Relaxed structures from a DFT study of interstitial H in MgF2 (P42/mnm)

They can include metastable forms and reference structures, such as a clean host or a free molecule. Learned potentials proposed many of the starting structures, and made any amorphous part.

A periodic cell (F128HMg64, atomic moments summing to 0.6 μB), relaxed in r2SCAN:
193
Lattice="-9.2388 -9.2388 0 9.2388 -9.2388 0 0 -9.2388 12.1788" pbc="T T T"
F 1.225 -16.888 0.001
F -1.402 -15.258 0
Mg 0 -13.86 0
F -3.217 -12.459 0
F 1.396 -12.453 0
F -5.845 -10.829 0.003
F -1.401 -10.637 0
F 3.22 -10.639 0
Mg -4.595 -9.248 -0.001
Mg 0.001 -9.238 0
Mg 4.619 -9.239 0
Mg 9.214 -9.23 -0.001
F -3.216 -7.836 0
F 1.399 -7.838 0
F 6.02 -7.841 0
F -6.011 -6.023 0.001
F -1.4 -6.019 -0.001
F 3.223 -6.026 0
Mg -4.616 -4.618 0
Mg -0.004 -4.621 0
Mg 4.62 -4.619 0.001
F -3.22 -3.22 0
F 1.392 -3.216 0.001
F -1.404 -1.404 0.001
F -0.931 -17.587 1.535
Mg -2.308 -16.169 1.524
Mg 2.295 -16.139 1.524
F -3.706 -14.775 1.521
F 0.92 -14.725 1.544
F -5.539 -12.992 1.544
F 3.707 -12.95 1.522
F -0.914 -12.943 1.521
Mg -6.915 -11.579 1.526
Mg 6.928 -11.551 1.525
Mg -2.31 -11.548 1.524
Mg 2.308 -11.548 1.523
F -8.335 -10.168 1.527
F 5.529 -10.15 1.523
F -3.689 -10.131 1.535
F 0.91 -10.147 1.523
F -5.525 -8.312 1.526
F -0.91 -8.328 1.522
F 3.709 -8.332 1.523
Mg -2.309 -6.927 1.524
Mg 2.312 -6.93 1.523
F -3.709 -5.528 1.525
F 0.911 -5.529 1.522
F -0.911 -3.712 1.525
Mg -0.003 -18.483 3.048
F -3.222 -17.077 3.048
F 1.398 -17.077 3.037
F -1.397 -15.257 3.047
F 3.217 -15.256 3.049
Mg 4.618 -13.857 3.046
Mg -0.007 -13.845 3.05
F -7.838 -12.463 3.05
F -3.222 -12.46 3.047
F 6.016 -12.46 3.046
F -6.017 -10.64 3.038
F -1.398 -10.64 3.048
F 3.221 -10.638 3.045
F 7.84 -10.645 3.049
Mg -4.616 -9.235 3.048
Mg -0.001 -9.239 3.045
Mg 4.62 -9.239 3.045
F -3.221 -7.833 3.048
F 1.398 -7.84 3.045
F -1.398 -6.019 3.046
Mg 0 -4.621 3.046
Mg -4.612 -13.873 3.05
F 1.397 -12.45 3.051
F 3.222 -6.029 3.051
F 0.914 -19.388 4.567
F -0.908 -17.569 4.569
F 3.705 -17.568 4.566
Mg -2.307 -16.171 4.568
Mg 2.305 -16.167 4.569
F -3.706 -14.772 4.574
F 0.907 -14.765 4.567
F 5.53 -14.767 4.567
F -5.527 -12.951 4.567
F -0.913 -12.945 4.574
F 3.709 -12.946 4.567
F 8.329 -12.949 4.567
Mg -6.925 -11.551 4.568
Mg 6.927 -11.551 4.568
Mg -2.312 -11.547 4.568
Mg 2.311 -11.546 4.569
F -3.711 -10.147 4.569
F 0.912 -10.147 4.567
F 5.53 -10.15 4.567
F -0.91 -8.328 4.567
F 3.708 -8.33 4.568
Mg -2.309 -6.928 4.568
Mg 2.308 -6.933 4.569
F 0.91 -5.531 4.568
F -1.401 -19.878 6.088
Mg -0.001 -18.48 6.091
Mg 4.619 -18.476 6.091
F -3.218 -17.078 6.091
F 1.398 -17.08 6.088
F -6.021 -15.259 6.09
F -1.397 -15.258 6.089
F 3.219 -15.258 6.09
Mg -4.62 -13.86 6.092
Mg 0.001 -13.857 6.092
Mg 4.618 -13.859 6.088
F -7.838 -12.459 6.089
F -3.222 -12.459 6.089
F 1.401 -12.458 6.09
F 6.017 -12.459 6.09
F -6.018 -10.637 6.087
F -1.401 -10.639 6.09
F 3.222 -10.637 6.092
Mg -0.001 -9.241 6.087
Mg 4.621 -9.237 6.087
F -3.22 -7.839 6.088
F 1.398 -7.841 6.091
F -1.398 -6.02 6.089
Mg 0.001 -4.619 6.087
F -0.913 -22.185 7.605
Mg -2.311 -20.786 7.611
Mg 2.311 -20.785 7.61
F -3.711 -19.388 7.609
F 0.911 -19.386 7.611
F -5.533 -17.568 7.611
F -0.91 -17.567 7.611
F 3.707 -17.57 7.611
Mg -6.933 -16.167 7.611
Mg -2.307 -16.165 7.611
Mg 2.308 -16.171 7.61
Mg 6.931 -16.17 7.61
F -8.332 -14.767 7.612
F -3.709 -14.768 7.612
F 0.91 -14.771 7.611
F 5.532 -14.771 7.605
F -5.53 -12.947 7.611
F -0.911 -12.949 7.612
F 3.713 -12.95 7.613
Mg -2.312 -11.551 7.61
Mg 2.314 -11.549 7.611
F -3.711 -10.15 7.61
F 0.913 -10.148 7.611
F -0.909 -8.33 7.609
Mg -0.007 -23.084 9.129
F -3.222 -21.698 9.132
F 1.397 -21.689 9.128
F -1.398 -19.878 9.131
F 3.221 -19.878 9.134
Mg -4.614 -18.473 9.129
Mg -0.001 -18.477 9.134
Mg 4.62 -18.478 9.134
F -7.84 -17.079 9.143
F -3.217 -17.074 9.128
F 1.398 -17.078 9.134
F 6.017 -17.077 9.13
F -6.023 -15.253 9.129
F -1.397 -15.257 9.133
F 3.223 -15.267 9.129
F 7.841 -15.258 9.131
Mg -4.62 -13.857 9.133
Mg 0.001 -13.86 9.133
Mg 4.627 -13.871 9.129
F -3.223 -12.459 9.133
F 1.404 -12.464 9.129
F -1.403 -10.643 9.128
F 3.221 -10.638 9.144
Mg -0.006 -9.244 9.129
F 0.92 -23.965 10.634
F -3.689 -19.371 10.643
F 8.308 -17.585 10.643
F -5.511 -17.539 10.646
F 3.7 -12.99 10.636
F 0.889 -10.18 10.645
F -0.914 -22.182 10.657
F 3.708 -22.188 10.658
Mg -2.31 -20.788 10.655
Mg 2.307 -20.787 10.656
F 0.91 -19.385 10.656
F 5.529 -19.389 10.656
F -0.91 -17.566 10.657
F 3.709 -17.57 10.656
Mg -2.309 -16.166 10.654
Mg 2.312 -16.169 10.656
Mg 6.93 -16.169 10.655
Mg -6.942 -16.138 10.655
F -3.709 -14.766 10.655
F 0.912 -14.767 10.657
F 5.533 -14.774 10.658
F -0.91 -12.95 10.654
Mg -2.31 -11.551 10.654
Mg 2.322 -11.579 10.655
H -6.933 -18.479 12.126

A periodic cell (F52HMg26, charge +1), relaxed in r2SCAN:
79
Lattice="9.2388 0 -3.0447 0 4.6194 -9.1341 4.6194 9.2388 0" pbc="T T T"
F 8.285 5.468 -10.703
Mg 6.915 6.911 -10.669
F 10.159 8.345 -10.671
F 8.329 10.137 -10.663
F 10.184 12.952 -10.705
Mg 11.489 11.474 -10.613
Mg 9.222 4.601 -9.155
F 10.618 6.021 -9.175
F 7.821 7.819 -9.15
F 3.236 7.873 -9.159
F 12.447 12.416 -9.168
Mg 4.627 4.618 -9.146
Mg 0.085 4.697 -9.145
F 5.997 6.038 -9.143
F 1.417 6.077 -9.145
Mg 4.718 9.131 -9.062
Mg 9.221 9.205 -9.135
F 6.001 10.642 -9.135
F 10.61 10.609 -9.111
F 7.847 12.459 -9.146
F 0.905 3.716 -7.645
F 5.533 3.712 -7.631
F 3.712 5.542 -7.628
F 8.299 5.487 -7.637
Mg 6.943 6.896 -7.603
Mg 2.329 6.953 -7.621
F 10.123 8.314 -7.596
F 3.712 10.128 -7.638
F 8.292 10.142 -7.643
F 12.924 10.131 -7.597
Mg 11.533 11.538 -7.607
Mg 6.932 11.565 -7.611
F 5.56 8.302 -7.544
F 10.599 5.956 -6.181
F 3.209 3.236 -6.093
F 7.827 3.179 -6.08
Mg 4.616 4.624 -6.111
Mg 9.188 4.57 -6.113
F 6.029 6.002 -6.08
F 7.846 7.829 -6.086
F 3.217 7.853 -6.098
Mg 4.621 9.249 -6.061
Mg 9.177 9.285 -6.111
F 10.608 10.633 -6.097
F 6.004 10.652 -6.099
Mg 11.251 6.929 -4.695
Mg 2.285 2.333 -4.569
Mg 6.905 2.28 -4.573
F 0.878 3.693 -4.589
F 5.533 3.7 -4.599
F 10.153 3.738 -4.574
F 3.717 5.542 -4.562
F 8.345 5.544 -4.576
Mg 2.299 6.928 -4.616
Mg 6.921 6.936 -4.571
F 10.086 8.397 -4.562
F 8.288 10.181 -4.566
F 5.511 8.321 -4.544
F 12.915 10.098 -4.542
F 12.654 7.634 -3.169
F 7.826 3.198 -3.055
Mg 4.67 4.605 -3.103
Mg 9.214 4.598 -3.05
F 10.627 6.047 -3.072
F 1.381 1.414 -3.034
F 5.979 1.415 -3.045
F 3.205 3.293 -3.031
F 6.014 6.022 -3.028
F 3.159 7.805 -3.013
F 7.837 7.841 -3.048
Mg 4.596 9.226 -3.041
Mg 9.18 9.283 -3.037
F 3.693 0.922 -1.511
Mg 2.311 2.337 -1.538
F 5.506 3.733 -1.541
Mg 6.96 6.929 -1.524
F 5.531 8.319 -1.518
F 3.788 5.759 -1.345
H 3.881 6.739 -0.661

A periodic cell (F128HMg64, charge -1), relaxed in r2SCAN:
193
Lattice="-9.2388 -9.2388 0 9.2388 -9.2388 0 0 -9.2388 12.1788" pbc="T T T"
Mg -0.152 -18.259 -0.001
F 3.224 -15.243 0.004
F -1.879 -14.639 0.018
Mg -4.554 -13.894 0.004
Mg -0.08 -13.864 0.005
Mg 4.628 -13.85 0.003
F 1.396 -12.47 0.003
F -3.265 -12.382 0.003
F -6.008 -10.63 0.003
F -1.404 -10.615 0.002
F 3.223 -10.644 0.003
F 7.835 -10.622 0.005
Mg -4.628 -9.228 0.003
Mg 0.006 -9.236 0.003
Mg 4.627 -9.232 0.003
F -7.691 -7.935 0.004
F -3.215 -7.838 0.003
F 1.394 -7.832 0.004
F 5.97 -7.81 0.004
F -1.398 -6.024 0.004
F 3.211 -6.011 0.002
Mg 0.004 -4.619 0.004
F -3.207 -3.216 0.003
F 1.398 -3.226 0.003
Mg -2.204 -16.142 1.431
Mg 2.3 -16.176 1.518
F 0.898 -14.763 1.517
F -5.536 -12.942 1.522
F 3.714 -12.95 1.526
Mg 2.309 -11.556 1.521
Mg -6.945 -11.528 1.512
Mg -2.312 -11.536 1.524
Mg 6.954 -11.527 1.531
F 0.911 -10.152 1.526
F 5.528 -10.155 1.53
F -8.339 -10.131 1.511
F -3.705 -10.13 1.533
F -5.5 -8.309 1.547
F -0.907 -8.325 1.526
F 3.686 -8.342 1.524
Mg -2.31 -6.931 1.53
Mg 2.321 -6.92 1.526
F -3.709 -5.535 1.526
F 0.906 -5.533 1.532
F -0.913 -3.722 1.525
F -3.795 -14.829 1.59
F -0.84 -12.841 1.579
F -1.091 -17.774 1.767
F -3.254 -17.041 3.047
F 3.212 -15.259 3.048
F -1.38 -15.244 3.026
Mg -4.632 -13.867 3.047
Mg 4.617 -13.864 3.046
Mg 0.014 -13.848 3.044
F -3.221 -12.461 3.042
F 6.013 -12.47 3.046
F 3.231 -10.636 3.046
Mg 0.002 -9.24 3.043
Mg 4.636 -9.218 3.039
F 1.395 -7.842 3.047
Mg 0.022 -18.552 3.086
F 1.395 -17.093 3.051
F -7.846 -12.452 3.054
F 1.431 -12.467 3.061
F 7.886 -10.748 3.11
F -6.022 -10.635 3.054
F -1.414 -10.615 3.06
Mg -4.616 -9.238 3.054
F -3.211 -7.839 3.063
F -1.399 -6.022 3.055
F 3.189 -6.014 3.071
Mg -0.002 -4.616 3.053
Mg -2.304 -16.18 4.527
F 0.933 -19.406 4.614
F -0.905 -17.592 4.597
F 3.713 -17.571 4.58
Mg 2.304 -16.182 4.565
F -3.706 -14.767 4.578
F 0.915 -14.774 4.566
F 5.532 -14.774 4.571
F -5.531 -12.957 4.576
F 3.72 -12.954 4.576
F 8.317 -12.982 4.593
F -0.902 -12.946 4.569
Mg -6.917 -11.561 4.574
Mg -2.312 -11.559 4.561
Mg 6.917 -11.578 4.585
Mg 2.327 -11.546 4.568
F -3.71 -10.153 4.577
F 0.915 -10.155 4.561
F 5.537 -10.152 4.566
F -0.905 -8.327 4.565
F 3.7 -8.34 4.575
Mg -2.304 -6.929 4.588
Mg 2.303 -6.94 4.574
F 0.905 -5.537 4.578
F -1.401 -19.894 6.104
Mg -4.61 -18.477 6.084
Mg -0.006 -18.488 6.107
F -3.216 -17.078 6.083
F 1.396 -17.085 6.093
F 6.022 -17.079 6.104
F -6.024 -15.269 6.099
F -1.395 -15.27 6.07
F 3.216 -15.268 6.089
F 7.842 -15.271 6.116
Mg -4.621 -13.877 6.09
Mg 0.004 -13.87 6.082
Mg 4.62 -13.875 6.096
F -7.831 -12.469 6.1
F -3.229 -12.47 6.079
F 1.411 -12.47 6.086
F 6.01 -12.468 6.106
F -1.402 -10.656 6.081
F -6.003 -10.648 6.095
F 3.237 -10.648 6.09
Mg -0.006 -9.25 6.077
Mg -4.611 -9.239 6.102
F 1.396 -7.848 6.092
Mg 0.002 -4.631 6.104
F -0.905 -22.188 7.617
Mg -2.312 -20.797 7.624
Mg 2.325 -20.784 7.617
F -3.709 -19.391 7.609
F 0.914 -19.392 7.623
F -5.528 -17.571 7.608
F -0.905 -17.566 7.619
F 3.698 -17.579 7.611
Mg -6.938 -16.182 7.622
Mg -2.303 -16.167 7.598
Mg 2.304 -16.178 7.612
F -8.325 -14.774 7.62
F -3.708 -14.774 7.615
F 0.906 -14.775 7.608
F 5.536 -14.766 7.608
F -5.522 -12.954 7.61
F -0.923 -12.985 7.59
F 3.709 -12.957 7.611
Mg -2.324 -11.581 7.599
Mg 2.324 -11.561 7.611
F -3.702 -10.154 7.62
F 0.936 -10.166 7.568
F -0.905 -8.355 7.587
Mg 6.935 -16.182 7.66
Mg 0.013 -23.088 9.143
F -3.223 -21.698 9.142
F 1.426 -21.703 9.124
F -1.414 -19.855 9.127
F 3.229 -19.875 9.14
Mg -4.616 -18.477 9.131
Mg 0.002 -18.478 9.142
Mg 4.635 -18.458 9.147
F -7.848 -17.092 9.136
F -3.211 -17.077 9.122
F 1.394 -17.08 9.139
F 5.978 -17.038 9.135
F -6.028 -15.26 9.137
F -1.398 -15.26 9.131
F 3.192 -15.254 9.117
Mg -4.623 -13.864 9.14
Mg -0.002 -13.854 9.133
Mg 4.609 -13.869 9.141
F -3.228 -12.469 9.141
F 1.394 -12.451 9.13
F -1.349 -10.756 9.072
F 3.218 -10.636 9.132
Mg 0.022 -9.317 9.096
F 7.861 -15.248 9.16
F 8.131 -17.797 10.409
F -0.846 -22.089 10.61
F -5.501 -17.547 10.638
F 5.455 -14.825 10.599
F 0.902 -23.996 10.669
F 3.714 -22.187 10.659
Mg -2.312 -20.777 10.661
Mg 2.308 -20.794 10.664
F -3.704 -19.369 10.651
F 0.911 -19.389 10.659
F 5.529 -19.393 10.655
F -0.907 -17.564 10.66
F 3.685 -17.582 10.662
Mg -6.94 -16.175 10.668
Mg -2.31 -16.169 10.655
Mg 2.319 -16.16 10.66
F -3.709 -14.774 10.658
F 0.906 -14.771 10.653
F -0.913 -12.962 10.662
F 3.704 -12.942 10.664
Mg -2.283 -11.525 10.655
Mg 2.295 -11.528 10.673
F 0.902 -10.129 10.673
Mg 7.041 -16.148 10.755
H -0.759 -25.655 12.163

A periodic cell (F52HMg26, charge -1), relaxed in r2SCAN:
79
Lattice="9.2388 0 -3.0447 0 4.6194 -9.1341 4.6194 9.2388 0" pbc="T T T"
F 8.311 5.544 -10.66
Mg 6.895 6.969 -10.661
F 10.152 8.334 -10.669
Mg 11.527 11.546 -10.653
F 10.128 12.951 -10.669
F 8.345 10.151 -10.633
Mg 9.222 4.603 -9.159
F 10.645 5.983 -9.152
F 7.851 7.857 -9.152
F 12.391 12.494 -9.168
Mg 4.638 4.597 -9.12
F 1.38 6.03 -9.101
F 6.025 6.029 -9.138
F 3.228 7.834 -9.111
Mg 4.62 9.246 -9.133
Mg 9.276 9.235 -9.121
F 6.024 10.641 -9.109
F 10.65 10.647 -9.117
F 7.849 12.434 -9.11
F 8.379 5.548 -7.65
F 5.537 3.692 -7.615
F 3.728 5.54 -7.626
Mg 2.323 6.937 -7.579
Mg 6.987 6.951 -7.626
F 5.54 8.324 -7.609
F 10.181 8.319 -7.63
F 8.347 10.135 -7.602
F 3.713 10.16 -7.602
F 12.958 10.154 -7.604
Mg 6.94 11.535 -7.584
Mg 11.592 11.568 -7.596
F 5.521 12.936 -7.626
F 6.158 5.956 -6.184
F 3.222 3.263 -6.093
F 7.84 3.253 -6.057
Mg 4.671 4.65 -6.11
Mg 9.348 4.648 -6.12
F 3.17 7.888 -6.089
F 7.834 7.852 -6.065
Mg 4.621 9.228 -6.079
Mg 9.274 9.202 -6.079
F 6.043 10.623 -6.082
F 10.651 10.646 -6.096
F 10.29 6.383 -5.929
F 4.13 5.902 -4.744
Mg 6.901 2.335 -4.559
F 0.677 3.501 -4.643
F 5.483 3.714 -4.562
F 10.19 3.727 -4.558
Mg 6.885 6.872 -4.565
F 5.542 8.334 -4.56
F 8.3 10.147 -4.606
F 12.931 10.152 -4.563
Mg 2.325 2.392 -4.524
F 8.278 5.473 -4.536
Mg 2.318 6.75 -4.487
Mg 11.505 6.979 -4.529
F 10.196 8.461 -4.477
H 2.426 4.807 -3.77
Mg 4.414 4.681 -3.105
F 7.825 7.829 -3.05
Mg 9.224 0.01 -3.041
F 1.386 1.406 -3.017
F 5.993 1.43 -3.021
F 7.846 3.209 -3.04
Mg 9.225 4.619 -3.047
F 6.009 5.997 -2.986
F 10.612 6.032 -3.022
F 3.215 7.823 -3.012
F 12.458 7.846 -3.015
Mg 4.614 9.228 -3.043
Mg 9.176 9.297 -3.03
F 3.441 2.92 -2.935
Mg 2.312 2.282 -1.484
F 5.526 3.762 -1.523
F 3.665 5.562 -1.467
Mg 6.927 6.918 -1.512
F 5.53 8.339 -1.506
F 3.653 0.828 -1.445

A periodic cell (F52HMg26, charge +1), relaxed in HSE06:
79
Lattice="9.2388 0 -3.0447 0 4.6194 -9.1341 4.6194 9.2388 0" pbc="T T T"
F 8.391 5.592 -10.686
Mg 6.952 6.979 -10.671
F 10.12 8.268 -10.684
F 8.352 10.225 -10.63
Mg 11.512 11.512 -10.64
F 10.08 12.905 -10.63
F 10.679 5.999 -9.157
Mg 9.225 4.636 -9.122
H 2.303 4.662 -9.139
Mg 4.768 4.713 -9.135
F 1.682 5.584 -9.136
F 6.12 6.048 -9.143
F 3.164 7.828 -9.13
F 7.829 7.898 -9.142
Mg 4.616 9.25 -9.135
Mg 9.248 9.241 -9.134
F 10.661 10.603 -9.122
F 6.065 10.663 -9.139
F 12.404 12.503 -9.147
F 7.56 12.889 -9.135
F 5.478 3.681 -7.636
F 3.793 5.609 -7.621
F 8.361 5.568 -7.608
Mg 11.535 6.93 -7.588
Mg 6.964 6.972 -7.604
F 5.507 8.329 -7.619
F 10.114 8.314 -7.61
F 3.723 10.159 -7.612
F 8.349 10.239 -7.642
F 12.975 10.187 -7.604
Mg 6.868 11.53 -7.565
Mg 11.552 11.553 -7.609
F 5.433 12.896 -7.619
Mg 2.377 6.988 -7.536
F 7.809 3.247 -6.092
F 3.171 3.268 -6.121
Mg 4.63 4.63 -6.085
Mg 9.229 4.606 -6.084
F 6.053 6.016 -6.106
F 10.653 5.972 -6.09
F 7.817 7.902 -6.091
Mg 4.623 9.246 -6.073
Mg 9.24 9.27 -6.096
F 6.031 10.616 -6.068
F 10.664 10.629 -6.087
F 3.203 7.888 -6.041
Mg 2.307 2.321 -4.574
Mg 6.92 2.325 -4.571
F 0.877 3.686 -4.57
F 5.501 3.696 -4.574
F 3.725 5.562 -4.58
F 8.356 5.561 -4.57
Mg 6.938 6.95 -4.587
Mg 11.502 6.901 -4.577
F 5.513 8.322 -4.555
F 10.108 8.307 -4.574
F 8.355 10.193 -4.566
F 8.378 0.96 -4.539
F 10.123 3.634 -4.536
F 3.205 3.27 -3.082
F 7.808 3.272 -3.055
Mg 4.616 4.641 -3.062
F 6.035 5.998 -3.081
Mg 9.246 9.241 -3.058
F 1.448 1.376 -3.017
F 6.069 1.371 -3.035
Mg 9.219 4.634 -3.045
F 10.637 5.974 -3.038
F 12.339 7.822 -3.036
F 3.179 7.865 -3.024
F 7.794 7.882 -3.022
Mg 13.685 9.149 -3.044
Mg 4.606 9.25 -3.05
Mg 2.378 2.363 -1.587
Mg 6.868 6.906 -1.582
F 3.8 0.989 -1.521
F 5.502 3.713 -1.524
F 3.72 5.545 -1.516
F 5.435 8.274 -1.511

A periodic cell (F52HMg26, net moment 1 μB), relaxed in HSE06:
79
Lattice="9.2388 0 -3.0447 0 4.6194 -9.1341 4.6194 9.2388 0" pbc="T T T"
Mg 6.924 6.927 -10.659
F 8.298 10.103 -10.68
Mg 11.541 11.542 -10.658
F 10.166 12.964 -10.669
F 8.298 5.504 -10.647
F 10.168 8.371 -10.636
H 2.297 4.612 -9.195
Mg 4.638 4.606 -9.136
Mg 9.23 4.612 -9.134
F 6.009 6.026 -9.133
F 10.627 6.018 -9.144
F 1.216 6.214 -9.135
F 3.222 7.827 -9.135
F 7.839 7.829 -9.137
Mg 4.613 9.234 -9.135
Mg 9.223 9.251 -9.131
F 6.004 10.642 -9.134
F 10.62 10.652 -9.129
F 8.007 12.263 -9.132
F 12.457 12.445 -9.134
F 5.547 3.728 -7.6
F 3.706 5.536 -7.613
F 8.315 5.523 -7.617
Mg 2.296 6.949 -7.607
Mg 6.924 6.93 -7.612
Mg 11.539 6.925 -7.617
F 5.533 8.337 -7.612
F 10.15 8.332 -7.619
F 3.696 10.136 -7.613
F 8.3 10.102 -7.588
F 12.937 10.141 -7.615
Mg 6.929 11.523 -7.607
Mg 11.544 11.546 -7.61
F 5.518 12.933 -7.611
F 3.216 3.213 -6.098
F 7.843 3.211 -6.089
Mg 4.615 4.621 -6.088
Mg 9.226 4.628 -6.097
F 6.006 6.027 -6.088
F 10.621 6.03 -6.097
F 3.224 7.83 -6.087
F 7.844 7.823 -6.085
Mg 4.613 9.235 -6.09
Mg 9.24 9.224 -6.086
F 6.005 10.639 -6.085
F 10.623 10.641 -6.094
Mg 2.303 2.306 -4.568
Mg 6.922 2.308 -4.573
F 0.908 3.711 -4.568
F 5.528 3.713 -4.569
F 10.166 3.75 -4.593
F 3.695 5.52 -4.568
F 8.313 5.521 -4.566
Mg 6.925 6.927 -4.565
Mg 11.542 6.923 -4.571
F 5.531 8.333 -4.569
F 10.149 8.328 -4.565
F 8.319 10.14 -4.569
F 12.919 10.126 -4.583
F 6.012 1.404 -3.052
F 3.219 3.215 -3.054
F 7.844 3.202 -3.053
Mg 9.241 4.604 -3.051
F 6.006 6.018 -3.052
F 3.215 7.827 -3.052
Mg 4.608 9.232 -3.053
F 1.391 1.397 -3.038
Mg 4.614 4.616 -3.048
F 10.625 6.022 -3.046
F 7.836 7.836 -3.034
F 12.456 7.826 -3.048
Mg 9.238 9.24 -3.05
Mg 13.828 9.245 -3.049
F 3.722 0.931 -1.532
Mg 2.299 2.331 -1.53
F 5.53 3.714 -1.525
F 3.696 5.516 -1.524
Mg 6.928 6.901 -1.528
F 5.503 8.3 -1.536

A periodic cell (F52HMg26, charge -1), relaxed in HSE06:
79
Lattice="9.2388 0 -3.0447 0 4.6194 -9.1341 4.6194 9.2388 0" pbc="T T T"
F 8.351 5.518 -10.682
Mg 6.944 6.9 -10.658
F 8.252 10.1 -10.737
Mg 11.56 11.582 -10.661
F 10.186 13.003 -10.695
F 10.139 8.389 -10.624
H 6.748 13.194 -9.253
Mg 4.845 13.742 -9.157
Mg 4.538 4.544 -9.129
Mg 9.178 4.645 -9.113
F 6.004 6.001 -9.128
F 10.622 6.023 -9.146
F 1.294 6.21 -9.14
F 7.82 7.838 -9.136
F 3.222 7.869 -9.138
Mg 4.634 9.258 -9.149
Mg 9.156 9.349 -9.135
F 6.036 10.636 -9.13
F 10.693 10.61 -9.137
F 8.437 11.932 -9.069
F 12.384 12.504 -9.099
Mg 6.964 11.639 -7.677
F 3.69 5.547 -7.607
F 8.311 5.552 -7.588
Mg 6.903 6.939 -7.608
Mg 11.503 6.947 -7.638
Mg 2.281 6.97 -7.619
F 5.514 8.334 -7.62
F 10.1 8.339 -7.645
F 3.715 10.167 -7.63
F 12.945 10.198 -7.647
Mg 11.514 11.571 -7.608
F 5.575 3.787 -7.544
F 8.234 10.05 -7.513
F 5.382 12.821 -7.424
F 12.337 7.91 -6.157
F 7.849 3.213 -6.081
F 3.222 3.252 -6.095
Mg 9.229 4.641 -6.08
Mg 4.612 4.658 -6.074
F 10.622 6.044 -6.091
F 5.996 6.056 -6.065
F 7.835 7.808 -6.055
F 3.212 7.855 -6.098
Mg 9.228 9.212 -6.079
Mg 4.622 9.27 -6.112
F 6.036 10.64 -6.089
F 10.638 10.63 -6.091
Mg 2.296 2.321 -4.589
Mg 6.954 2.295 -4.563
F 5.532 3.713 -4.575
F 10.166 3.758 -4.586
F 8.321 5.538 -4.567
F 3.697 5.553 -4.552
Mg 11.575 6.963 -4.574
F 5.504 8.349 -4.594
F 10.142 8.337 -4.554
F 12.976 10.144 -4.561
F 8.331 10.164 -4.564
F 0.894 3.732 -4.548
Mg 6.91 6.942 -4.526
F 6.015 1.422 -3.061
F 3.218 3.233 -3.063
F 7.842 3.21 -3.056
F 10.64 6.043 -3.051
Mg 4.551 9.271 -3.095
F 1.395 1.403 -3.047
Mg 4.646 4.63 -3.045
Mg 9.236 4.62 -3.046
F 6.045 6.001 -3.047
F 12.49 7.839 -3.05
F 7.83 7.885 -3.023
Mg 9.243 9.271 -3.044
F 5.281 8.135 -1.759
F 3.731 0.952 -1.529
Mg 2.307 2.331 -1.528
F 5.523 3.693 -1.524
F 3.707 5.534 -1.541
Mg 6.948 7.066 -1.429

A periodic cell (F52HMg26, charge +1), relaxed in DD-RSH-CAM:
79
Lattice="9.2388 0 -3.0447 0 4.6194 -9.1341 4.6194 9.2388 0" pbc="T T T"
F 8.378 5.561 -10.693
Mg 6.954 6.979 -10.674
F 10.13 8.288 -10.677
F 8.345 10.206 -10.634
Mg 11.51 11.512 -10.638
F 10.092 12.934 -10.626
F 10.679 6.017 -9.155
Mg 9.226 4.633 -9.126
H 2.279 4.651 -9.134
Mg 4.771 4.736 -9.136
F 1.694 5.569 -9.138
F 6.118 6.068 -9.144
F 3.156 7.808 -9.131
F 7.835 7.884 -9.144
Mg 4.618 9.25 -9.135
Mg 9.242 9.244 -9.131
F 10.652 10.62 -9.122
F 6.072 10.684 -9.139
F 12.407 12.483 -9.144
F 7.557 12.899 -9.136
F 5.489 3.711 -7.641
F 3.793 5.603 -7.617
F 8.36 5.554 -7.614
Mg 11.535 6.931 -7.585
Mg 6.966 6.974 -7.605
F 5.508 8.344 -7.62
F 10.114 8.333 -7.609
F 3.722 10.145 -7.613
F 8.34 10.223 -7.636
F 12.972 10.171 -7.601
Mg 6.862 11.529 -7.555
Mg 11.551 11.553 -7.609
F 5.43 12.898 -7.613
Mg 2.385 6.992 -7.526
F 7.813 3.232 -6.09
F 3.172 3.252 -6.12
Mg 4.63 4.634 -6.087
Mg 9.228 4.609 -6.09
F 6.055 6.03 -6.107
F 10.649 5.99 -6.089
F 7.822 7.886 -6.092
Mg 4.624 9.247 -6.072
Mg 9.241 9.269 -6.091
F 6.027 10.629 -6.064
F 10.659 10.645 -6.088
F 3.207 7.877 -6.038
Mg 2.307 2.321 -4.573
Mg 6.921 2.326 -4.57
F 0.88 3.701 -4.571
F 5.505 3.713 -4.578
F 8.357 5.542 -4.57
F 3.726 5.55 -4.579
Mg 6.938 6.949 -4.589
Mg 11.5 6.899 -4.575
F 5.512 8.335 -4.555
F 10.109 8.322 -4.567
F 8.352 10.179 -4.566
F 8.365 0.929 -4.534
F 10.134 3.654 -4.543
F 3.211 3.259 -3.086
F 7.818 3.254 -3.054
Mg 4.618 4.641 -3.063
F 6.032 6.01 -3.084
Mg 9.245 9.245 -3.055
F 1.445 1.394 -3.018
F 6.064 1.392 -3.038
Mg 9.225 4.631 -3.047
F 10.633 5.988 -3.036
F 3.177 7.849 -3.023
F 12.343 7.801 -3.035
F 7.796 7.866 -3.025
Mg 13.685 9.125 -3.044
Mg 4.605 9.246 -3.048
Mg 2.385 2.368 -1.6
Mg 6.863 6.904 -1.592
F 3.796 0.982 -1.523
F 5.506 3.728 -1.522
F 3.72 5.53 -1.515
F 5.433 8.277 -1.518
